Relaxed structures: Bi4Se3Te3

One point defect at a time was put into Bi4Se3Te3: Se vacancy (site 6 of 6); Bi vacancy (site 3 of 8); Bi vacancy (site 6 of 8). The perfect cell has 40 atoms. Its lattice was held, and the atoms relaxed.

A neutral Se vacancy (site 6 of 6) in Bi4Se3Te3 (Pm), 40-atom cell, relaxed in PBE+D3(BJ):
39
Lattice="0 8.4608 0 -11.8141 0 -0.0748 0.0814 4.2304 12.2188" pbc="T T T"
Bi -8.231 2.115 0.096
Te -1.691 2.115 0.748
Te -1.834 6.346 0.752
Te -6.665 4.221 1.664
Te -6.665 8.47 1.664
Bi -11.401 4.352 1.935
Bi -11.401 8.34 1.935
Se -9.606 2.115 2.499
Se -9.479 6.346 2.568
Te -3.389 4.231 3.323
Te -3.389 8.46 3.323
Bi -5.368 6.346 4.221
Bi -5.339 2.115 4.284
Se -0.463 2.115 4.654
Se -0.436 6.346 4.71
Se -7.303 4.233 5.442
Se -7.303 8.458 5.442
Bi -1.849 4.217 5.993
Bi -1.849 8.474 5.993
Bi -9.56 6.346 6.111
Bi -9.499 10.576 6.122
Se -4.186 6.346 6.716
Se -4.144 10.576 6.754
Te -10.966 4.225 7.683
Te -10.966 8.466 7.683
Bi -6.163 4.2 7.949
Bi -6.163 8.491 7.949
Se -8.028 10.576 8.58
Se -7.909 6.346 8.725
Te -2.583 4.312 9.353
Te -2.583 8.379 9.353
Bi -0.467 6.346 10.228
Bi -0.699 10.576 10.239
Se -5.269 10.576 10.688
Te -10.248 4.175 11.392
Te -10.248 8.517 11.392
Bi -4.065 4.545 12.058
Bi -4.065 8.146 12.058
Bi -7.73 10.576 12.139

A neutral Bi vacancy (site 3 of 8) in Bi4Se3Te3 (Pm), 40-atom cell, relaxed in PBE+D3(BJ):
39
Lattice="0 8.4608 0 -11.8141 0 -0.0748 0.0814 4.2304 12.2188" pbc="T T T"
Bi -7.929 6.346 0.183
Bi -7.794 2.115 0.443
Te -1.573 2.115 0.516
Te -1.673 6.346 0.694
Bi -11.348 4.224 1.91
Bi -11.348 8.467 1.91
Te -6.426 4.372 1.957
Te -6.426 8.319 1.957
Se -9.549 6.346 2.632
Se -9.598 2.115 2.814
Te -3.46 4.058 3.237
Te -3.46 8.633 3.237
Se -1.297 2.115 4.244
Bi -5.483 2.115 4.392
Se -0.641 6.346 4.637
Se -7.293 4.309 5.439
Se -7.293 8.383 5.439
Bi -2.173 4.38 6.019
Bi -2.173 8.311 6.019
Bi -9.617 6.346 6.07
Bi -9.18 10.576 6.063
Se -4.277 6.346 6.66
Se -4.257 10.576 6.853
Te -11.11 4.126 7.425
Te -11.11 8.566 7.425
Bi -6.23 4.307 7.951
Bi -6.23 8.384 7.951
Se -8.151 6.346 8.557
Se -8.044 10.576 8.611
Te -2.409 4.212 9.375
Te -2.409 8.479 9.375
Bi -0.345 6.346 9.997
Bi -0.342 10.576 10.207
Se -5.337 10.576 10.71
Se -5.436 6.346 10.772
Te -9.999 4.283 11.425
Te -9.999 8.408 11.425
Bi -3.946 4.239 12.038
Bi -3.946 8.452 12.038

A neutral Bi vacancy (site 6 of 8) in Bi4Se3Te3 (Pm), 40-atom cell, relaxed in PBE+D3(BJ):
39
Lattice="0 8.4608 0 -11.8141 0 -0.0748 0.0814 4.2304 12.2188" pbc="T T T"
Bi -7.976 2.139 0.215
Bi -7.976 6.322 0.215
Te -5.231 4.23 0.576
Te -1.624 2.084 0.788
Te -1.624 6.376 0.788
Te -6.583 8.461 1.807
Bi -11.393 8.461 1.863
Bi -11.308 4.23 1.999
Se -9.465 2.175 2.695
Se -9.465 6.286 2.695
Te -3.707 4.23 3.05
Te -3.427 8.461 3.435
Bi -5.457 2.083 4.327
Bi -5.457 6.377 4.327
Se -0.623 2.125 4.659
Se -0.623 6.336 4.659
Se -7.409 4.23 5.398
Se -7.401 8.461 5.437
Bi -9.578 2.129 6.023
Bi -9.578 6.332 6.023
Bi -1.748 4.23 6.086
Bi -1.98 8.461 6.165
Se -4.272 6.338 6.796
Se -4.272 10.583 6.796
Te -11.025 8.461 7.619
Te -11.017 4.23 7.667
Bi -6.289 8.461 7.948
Bi -6.299 4.23 8.044
Se -8.162 6.341 8.547
Se -8.162 10.581 8.547
Te -2.538 4.23 9.382
Te -2.632 8.461 9.535
Bi -0.599 6.413 10.224
Bi -0.599 10.508 10.224
Se -5.505 6.175 10.638
Se -5.505 10.746 10.638
Te -9.893 4.23 11.436
Te -10.141 8.461 11.428
Bi -4.074 4.23 12.096
